Relaxed structures: ScSi

In ScSi, every Sc atom was replaced by Mg or Lu. Each began in the structure of ScSi, and the atoms and the lattice relaxed within its symmetry.

ScSi (Cmcm), relaxed in SCAN (VASP):
{"group": "Cmcm", "cell": {"a": 3.996, "b": 9.895, "c": 3.65}, "sites": [["Sc", "4c", 0, 0.1406, 0.75], ["Si", "4c", 0, 0.4197, 0.75]]}

ScSi (Cmcm), relaxed in OFR2 (VASP):
{"group": "Cmcm", "cell": {"a": 3.976, "b": 9.85, "c": 3.65}, "sites": [["Sc", "4c", 0, 0.1389, 0.75], ["Si", "4c", 0, 0.4185, 0.75]]}

ScSi (Cmcm), relaxed in HSE12s+SOC (our DFT code):
{"group": "Cmcm", "cell": {"a": 3.988, "b": 9.888, "c": 3.645}, "sites": [["Sc", "4c", 0, 0.1393, 0.75], ["Si", "4c", 0, 0.4191, 0.75]]}

MgSi (Cmcm), relaxed in PBEsol (our DFT code):
{"group": "Cmcm", "cell": {"a": 4.056, "b": 10.026, "c": 3.633}, "sites": [["Mg", "4c", 0, 0.1478, 0.75], ["Si", "4c", 0, 0.4224, 0.75]]}

MgSi (Cmcm), relaxed in LDA (GPAW):
{"group": "Cmcm", "cell": {"a": 4.018, "b": 9.917, "c": 3.611}, "sites": [["Mg", "4c", 0, 0.1476, 0.75], ["Si", "4c", 0, 0.4219, 0.75]]}

MgSi (Cmcm), relaxed in HSE06 (our DFT code):
{"group": "Cmcm", "cell": {"a": 4.124, "b": 9.95, "c": 3.637}, "sites": [["Mg", "4c", 0, 0.1467, 0.75], ["Si", "4c", 0, 0.4226, 0.75]]}

MgSi (Cmcm), relaxed in HSE12s+SOC (our DFT code):
{"group": "Cmcm", "cell": {"a": 4.127, "b": 9.941, "c": 3.635}, "sites": [["Mg", "4c", 0, 0.1467, 0.75], ["Si", "4c", 0, 0.4228, 0.75]]}

LuSi (Cmcm), relaxed in r2SCAN (our DFT code):
{"group": "Cmcm", "cell": {"a": 4.136, "b": 10.231, "c": 3.749}, "sites": [["Lu", "4c", 0, 0.1404, 0.75], ["Si", "4c", 0, 0.4211, 0.75]]}

LuSi (Cmcm), relaxed in LDA (GPAW):
{"group": "Cmcm", "cell": {"a": 4.055, "b": 10.055, "c": 3.69}, "sites": [["Lu", "4c", 0, 0.1405, 0.75], ["Si", "4c", 0, 0.4205, 0.75]]}

LuSi (Cmcm), relaxed in SCAN (VASP):
{"group": "Cmcm", "cell": {"a": 4.133, "b": 10.184, "c": 3.711}, "sites": [["Lu", "4c", 0, 0.1409, 0.75], ["Si", "4c", 0, 0.421, 0.75]]}

LuSi (Cmcm), relaxed in OFR2 (VASP):
{"group": "Cmcm", "cell": {"a": 4.109, "b": 10.177, "c": 3.734}, "sites": [["Lu", "4c", 0, 0.1404, 0.75], ["Si", "4c", 0, 0.4205, 0.75]]}

LuSi (Cmcm), relaxed in HSE06 (our DFT code):
{"group": "Cmcm", "cell": {"a": 4.164, "b": 10.3, "c": 3.748}, "sites": [["Lu", "4c", 0, 0.141, 0.75], ["Si", "4c", 0, 0.4218, 0.75]]}

LuSi (Cmcm), relaxed in HSE12s+SOC (our DFT code):
{"group": "Cmcm", "cell": {"a": 4.172, "b": 10.307, "c": 3.748}, "sites": [["Lu", "4c", 0, 0.1409, 0.75], ["Si", "4c", 0, 0.4221, 0.75]]}

LuSi (Cmcm), held on the lattice of ScSi, relaxed in r2SCAN (our DFT code):
{"group": "Cmcm", "cell": {"a": 3.994, "b": 9.893, "c": 3.661}, "sites": [["Lu", "4c", 0, 0.1411, 0.75], ["Si", "4c", 0, 0.4211, 0.75]]}

LuSi (Cmcm), held on the lattice of ScSi, relaxed in PBEsol (our DFT code):
{"group": "Cmcm", "cell": {"a": 3.951, "b": 9.821, "c": 3.636}, "sites": [["Lu", "4c", 0, 0.1412, 0.75], ["Si", "4c", 0, 0.4206, 0.75]]}

LuSi (Cmcm), held on the lattice of ScSi, relaxed in LDA (GPAW):
{"group": "Cmcm", "cell": {"a": 3.909, "b": 9.737, "c": 3.614}, "sites": [["Lu", "4c", 0, 0.1413, 0.75], ["Si", "4c", 0, 0.4206, 0.75]]}

LuSi (Cmcm), held on the lattice of ScSi, relaxed in HSE06 (our DFT code):
{"group": "Cmcm", "cell": {"a": 3.986, "b": 9.889, "c": 3.646}, "sites": [["Lu", "4c", 0, 0.1417, 0.75], ["Si", "4c", 0, 0.4217, 0.75]]}

LuSi (Cmcm), held on the lattice of ScSi, relaxed in HSE12s+SOC (our DFT code):
{"group": "Cmcm", "cell": {"a": 3.987, "b": 9.888, "c": 3.645}, "sites": [["Lu", "4c", 0, 0.1417, 0.75], ["Si", "4c", 0, 0.422, 0.75]]}
